RbCuCl2 (P4/nmm)

RbCuCl2 was built from RbLiCl2 (P4/nmm) by replacing Li by Cu.

The DFT code relaxed the cell in HSE06, with the DFT code's soft PAW datasets, plane waves to 420 eV, Gaussian smearing of 0.02 eV. That geometry also served for the hybrid RS-DDH. A copy was also relaxed with r2SCAN and the machine-learned potential PET-OMat-S.

Computing times, on virtual CPUs of a shared AMD EPYC server
Method | k-points | One run
HSE06 | 5×5×3 | 52 s on 2 CPUs
r2SCAN | 5×5×3 | 26 s on 1 CPU
RS-DDH | 3×3×2 | 40 s on 1 CPU
PET-OMat-S | n/a | under 1 s on 1 CPU
One run is the wall time to compute the 8-atom cell from scratch, at fixed geometry with those k-points, plus any analysis of its bands, orbitals and charges, which differs between methods. One run of RS-DDH leaves out the run for its permittivity.

A machine-learned potential finds that this structure, once disturbed, distorts and gains at least 49 meV per atom. RS-DDH is a range-separated dielectric-dependent hybrid on PBE, with a quarter of exact exchange within the Thomas-Fermi range and a share 1/ε∞ beyond it. By the cell's electronic permittivity in r2SCAN, 1/ε∞ is 32.1%.

The crystal is tetragonal (P4/nmm). Its primitive cell in JSON:
{"lattice_angstrom": [[0.0, 4.7701, 0.0], [0.0, 0.0, 4.7701], [9.2879, 0.0, 0.0]], "species": ["Cu", "Cu", "Cl", "Cl", "Cl", "Cl", "Rb", "Rb"], "fractional": [[0.5, 0.0, 0.9038], [0.0, 0.5, 0.0962], [0.0, 0.0, 0.0], [0.5, 0.5, 0.0], [0.5, 0.0, 0.6574], [0.0, 0.5, 0.3426], [0.5, 0.0, 0.297], [0.0, 0.5, 0.703]]}

Property | HSE06 | r2SCAN | PET-OMat-S | RS-DDH
Band gap (eV) | 3.18 | 1.98 | n/a | 4.50
Formation energy (eV/atom) | −1.343 | −1.384 | −1.288 | n/a
Volume per atom (Å³) | 26.42 | 25.41 | 26.30 | n/a
Harmonic-mean electron mass (m_e) | n/a | 0.346 | n/a | n/a
Highest TO phonon at Γ (cm⁻¹) | 242 | 253 | 240 | n/a

In HSE06 the gap is indirect.

At 0 K, HSE06 finds no imaginary vibration at the zone centre, though PBEsol in a DFT program finds it unstable against strain.